Relaxed structures: Ba3Sc4O9

Biaxial strain was applied to Ba3Sc4O9 in the (11-20) plane. Positive strain is tensile. The atoms and the rest of the lattice relaxed, so that the only stress is the imposed one.

Ba3Sc4O9 (R-3), +1.5% biaxial strain in the (11-20) plane, relaxed in r2SCAN:
{"group": "P-1", "cell": {"a": 5.742, "b": 5.843, "c": 8.717, "alpha": 70.67, "beta": 70.81, "gamma": 60.57}, "sites": [["Ba", "1b", 0, 0, 0.5], ["Ba", "2i", 0.4197, 0.4191, 0.2383], ["O", "1f", 0.5, 0, 0.5], ["O", "1g", 0, 0.5, 0.5], ["O", "1h", 0.5, 0.5, 0.5], ["O", "2i", 0.0363, 0.0868, 0.8325], ["O", "2i", 0.0833, 0.5449, 0.832], ["O", "2i", 0.4568, 0.9594, 0.1676], ["Sc", "2i", 0.1574, 0.1579, 0.0269], ["Sc", "2i", 0.2822, 0.2819, 0.6543]]}

Ba3Sc4O9 (R-3), +1.5% biaxial strain in the (11-20) plane, relaxed in PBEsol:
{"group": "P-1", "cell": {"a": 5.698, "b": 5.8, "c": 8.664, "alpha": 70.71, "beta": 70.85, "gamma": 60.58}, "sites": [["Ba", "1b", 0, 0, 0.5], ["Ba", "2i", 0.419, 0.4188, 0.2391], ["O", "1f", 0.5, 0, 0.5], ["O", "1g", 0, 0.5, 0.5], ["O", "1h", 0.5, 0.5, 0.5], ["O", "2i", 0.0299, 0.0927, 0.8326], ["O", "2i", 0.0889, 0.545, 0.832], ["O", "2i", 0.4568, 0.9658, 0.1675], ["Sc", "2i", 0.1573, 0.1581, 0.0267], ["Sc", "2i", 0.2822, 0.2816, 0.6548]]}

Ba3Sc4O9 (R-3), +1.5% biaxial strain in the (11-20) plane, relaxed in r2SCAN+rVV10:
{"group": "P-1", "cell": {"a": 5.722, "b": 5.825, "c": 8.686, "alpha": 70.66, "beta": 70.8, "gamma": 60.58}, "sites": [["Ba", "1b", 0, 0, 0.5], ["Ba", "2i", 0.4201, 0.4194, 0.2374], ["O", "1f", 0.5, 0, 0.5], ["O", "1g", 0, 0.5, 0.5], ["O", "1h", 0.5, 0.5, 0.5], ["O", "2i", 0.0375, 0.0854, 0.8321], ["O", "2i", 0.082, 0.5453, 0.8316], ["O", "2i", 0.4562, 0.9583, 0.1679], ["Sc", "2i", 0.1575, 0.1581, 0.0265], ["Sc", "2i", 0.2824, 0.2819, 0.654]]}

Ba3Sc4O9 (R-3), +3% biaxial strain in the (11-20) plane, relaxed in r2SCAN:
{"group": "P-1", "cell": {"a": 5.695, "b": 5.897, "c": 8.823, "alpha": 90.9, "beta": 108.75, "gamma": 118.87}, "sites": [["Ba", "1g", 0, 0.5, 0.5], ["Ba", "2i", 0.1649, 0.0833, 0.2404], ["O", "1b", 0, 0, 0.5], ["O", "1f", 0.5, 0, 0.5], ["O", "1h", 0.5, 0.5, 0.5], ["O", "2i", 0.123, 0.5893, 0.1662], ["O", "2i", 0.3725, 0.9547, 0.8324], ["O", "2i", 0.4163, 0.4575, 0.8335], ["Sc", "2i", 0.3148, 0.6574, 0.973], ["Sc", "2i", 0.4357, 0.2178, 0.655]]}

Ba3Sc4O9 (R-3), +3% biaxial strain in the (11-20) plane, relaxed in PBEsol:
{"group": "P-1", "cell": {"a": 5.65, "b": 5.854, "c": 8.768, "alpha": 90.93, "beta": 108.68, "gamma": 118.85}, "sites": [["Ba", "1g", 0, 0.5, 0.5], ["Ba", "2i", 0.1663, 0.0836, 0.2413], ["O", "1b", 0, 0, 0.5], ["O", "1f", 0.5, 0, 0.5], ["O", "1h", 0.5, 0.5, 0.5], ["O", "2i", 0.1223, 0.5954, 0.1661], ["O", "2i", 0.3671, 0.9548, 0.8324], ["O", "2i", 0.4232, 0.4642, 0.8336], ["Sc", "2i", 0.3149, 0.6578, 0.9732], ["Sc", "2i", 0.4359, 0.2182, 0.6555]]}

Ba3Sc4O9 (R-3), +3% biaxial strain in the (11-20) plane, relaxed in r2SCAN+rVV10:
{"group": "P-1", "cell": {"a": 5.675, "b": 5.879, "c": 8.791, "alpha": 90.9, "beta": 108.76, "gamma": 118.86}, "sites": [["Ba", "1g", 0, 0.5, 0.5], ["Ba", "2i", 0.1641, 0.0829, 0.2394], ["O", "1b", 0, 0, 0.5], ["O", "1f", 0.5, 0, 0.5], ["O", "1h", 0.5, 0.5, 0.5], ["O", "2i", 0.1227, 0.5884, 0.1666], ["O", "2i", 0.3731, 0.9546, 0.8322], ["O", "2i", 0.4155, 0.4572, 0.8331], ["Sc", "2i", 0.3153, 0.6579, 0.9735], ["Sc", "2i", 0.4357, 0.218, 0.6546]]}

Ba3Sc4O9 (R-3), +4.5% biaxial strain in the (11-20) plane, relaxed in r2SCAN:
{"group": "P-1", "cell": {"a": 5.652, "b": 5.952, "c": 8.927, "alpha": 91.33, "beta": 108.29, "gamma": 118.33}, "sites": [["Ba", "1g", 0, 0.5, 0.5], ["Ba", "2i", 0.1692, 0.0865, 0.2422], ["O", "1b", 0, 0, 0.5], ["O", "1f", 0.5, 0, 0.5], ["O", "1h", 0.5, 0.5, 0.5], ["O", "2i", 0.1232, 0.5945, 0.1645], ["O", "2i", 0.3703, 0.9533, 0.8326], ["O", "2i", 0.4186, 0.4573, 0.8347], ["Sc", "2i", 0.3137, 0.6561, 0.973], ["Sc", "2i", 0.4348, 0.2165, 0.6557]]}

Ba3Sc4O9 (R-3), +4.5% biaxial strain in the (11-20) plane, relaxed in PBEsol:
{"group": "P-1", "cell": {"a": 5.604, "b": 5.908, "c": 8.872, "alpha": 91.36, "beta": 108.23, "gamma": 118.3}, "sites": [["Ba", "1g", 0, 0.5, 0.5], ["Ba", "2i", 0.1707, 0.0867, 0.2431], ["O", "1b", 0, 0, 0.5], ["O", "1f", 0.5, 0, 0.5], ["O", "1h", 0.5, 0.5, 0.5], ["O", "2i", 0.1222, 0.6, 0.1645], ["O", "2i", 0.3658, 0.9537, 0.8327], ["O", "2i", 0.4253, 0.4637, 0.8347], ["Sc", "2i", 0.3141, 0.6568, 0.9733], ["Sc", "2i", 0.4352, 0.2171, 0.6562]]}

Ba3Sc4O9 (R-3), +4.5% biaxial strain in the (11-20) plane, relaxed in r2SCAN+rVV10:
{"group": "P-1", "cell": {"a": 5.631, "b": 5.933, "c": 8.896, "alpha": 91.34, "beta": 108.3, "gamma": 118.31}, "sites": [["Ba", "1g", 0, 0.5, 0.5], ["Ba", "2i", 0.1683, 0.0858, 0.2415], ["O", "1b", 0, 0, 0.5], ["O", "1f", 0.5, 0, 0.5], ["O", "1h", 0.5, 0.5, 0.5], ["O", "2i", 0.1228, 0.5927, 0.1651], ["O", "2i", 0.3719, 0.9537, 0.8325], ["O", "2i", 0.4172, 0.4567, 0.8343], ["Sc", "2i", 0.3143, 0.6569, 0.9733], ["Sc", "2i", 0.4351, 0.2172, 0.6554]]}

Ba3Sc4O9 (R-3), +4.5% biaxial strain in the (11-20) plane, other dimensions held, relaxed in r2SCAN:
{"group": "P-1", "cell": {"a": 5.789, "b": 5.986, "c": 8.957, "alpha": 70.92, "beta": 71.14, "gamma": 61.08}, "sites": [["Ba", "1e", 0.5, 0.5, 0], ["Ba", "2i", 0.0772, 0.0848, 0.2556], ["O", "1a", 0, 0, 0], ["O", "1c", 0, 0.5, 0], ["O", "1d", 0.5, 0, 0], ["O", "2i", 0.0405, 0.5899, 0.3349], ["O", "2i", 0.4197, 0.4535, 0.6658], ["O", "2i", 0.4594, 0.9527, 0.668], ["Sc", "2i", 0.2205, 0.2167, 0.8436], ["Sc", "2i", 0.3417, 0.345, 0.4707]]}

Ba3Sc4O9 (R-3), +4.5% biaxial strain in the (11-20) plane, other dimensions held, relaxed in PBEsol:
{"group": "P-1", "cell": {"a": 5.748, "b": 5.943, "c": 8.904, "alpha": 70.94, "beta": 71.17, "gamma": 61.08}, "sites": [["Ba", "1e", 0.5, 0.5, 0], ["Ba", "2i", 0.077, 0.0847, 0.2547], ["O", "1a", 0, 0, 0], ["O", "1c", 0, 0.5, 0], ["O", "1d", 0.5, 0, 0], ["O", "2i", 0.0405, 0.5966, 0.3352], ["O", "2i", 0.4132, 0.4597, 0.6657], ["O", "2i", 0.4653, 0.9526, 0.6679], ["Sc", "2i", 0.2208, 0.2172, 0.8432], ["Sc", "2i", 0.3416, 0.3446, 0.471]]}

Ba3Sc4O9 (R-3), +4.5% biaxial strain in the (11-20) plane, other dimensions held, relaxed in r2SCAN+rVV10:
{"group": "P-1", "cell": {"a": 5.772, "b": 5.968, "c": 8.925, "alpha": 70.91, "beta": 71.13, "gamma": 61.08}, "sites": [["Ba", "1e", 0.5, 0.5, 0], ["Ba", "2i", 0.077, 0.0843, 0.2568], ["O", "1a", 0, 0, 0], ["O", "1c", 0, 0.5, 0], ["O", "1d", 0.5, 0, 0], ["O", "2i", 0.0413, 0.5891, 0.3345], ["O", "2i", 0.4194, 0.4541, 0.6662], ["O", "2i", 0.4591, 0.9533, 0.6679], ["Sc", "2i", 0.22, 0.2169, 0.8441], ["Sc", "2i", 0.3418, 0.3444, 0.4713]]}
